Computed properties of YTlSeTe (P-6m2)

The starting structure is a calculated one from the Open Quantum Materials Database.

Method
Structure relaxed by HSE06 in our DFT code. Relaxed separately: r2SCAN (our DFT code), the machine-learned potential PET-OMAD-S and r2SCAN+rVV10 (our DFT code).

Computing times, on virtual CPUs of a shared AMD EPYC server
Method | k-points | One run
HSE06 (our DFT code) | 7×7×2 | 43 s on 4 CPUs
HSE06 (VASP) | 4×4×1 | not given
r2SCAN (our DFT code) | 7×7×2 | 50 s on 1 CPU
mBEEF (VASP) | 7×7×2 | not given
r2SCAN+rVV10 (our DFT code) | 7×7×2 | 31 s on 1 CPU
HSEsol (our DFT code) | 4×4×1 | 47 s on 1 CPU
PET-OMAD-S | n/a | under 1 s on 1 CPU
One run is the wall time to compute the 8-atom cell from scratch, at fixed geometry with those k-points, plus any analysis of its bands, orbitals and charges, which differs between methods. Semilocal runs correct the energies, forces and stresses of HSE06 (VASP) and HSEsol (our DFT code) for a coarse k-mesh, and a single run's time leaves them out.

Spin-orbit coupling is left out of the properties listed below, though the crystal holds Te and Tl.

Structure
{"space_group": "P-6m2 (No. 187)", "abc_angstrom": [4.286, 4.286, 16.054], "angles": [90, 90, 120], "sites": [["Se", "2g", 0, 0, 0.1424], ["Y", "2h", 0.3333, 0.6667, 0.2364], ["Te", "2i", 0.6667, 0.3333, 0.3497], ["Tl", "1e", 0.6667, 0.3333, 0], ["Tl", "1b", 0, 0, 0.5]]}

Y has 3 Se at 2.90 and 3 Te at 3.07 Å.

Properties
Property | HSE06 | r2SCAN | PET-OMAD-S | r2SCAN+rVV10
Band gap (eV) | 1.45 | 1.25 | n/a | 1.15
Formation energy (eV/atom) | −1.406 | −1.431 | −1.195 | −1.418
Volume per atom (Å³) | 31.93 | 31.94 | 30.27 | 31.23
Bulk modulus (GPa) | n/a | n/a | 38 | n/a
Harmonic-mean hole mass (m_e) | n/a | 0.27 | n/a | 0.26
Shear modulus (GPa) | n/a | n/a | 20 | n/a

In HSE06 the gap is indirect; the valence edge is mainly Te p, Se p and Tl s. PBEsol in our DFT code disagrees on the band gap, giving 0.69 eV.

Stability
At 0 K, PBEsol in our DFT code finds no imaginary vibration at the zone centre.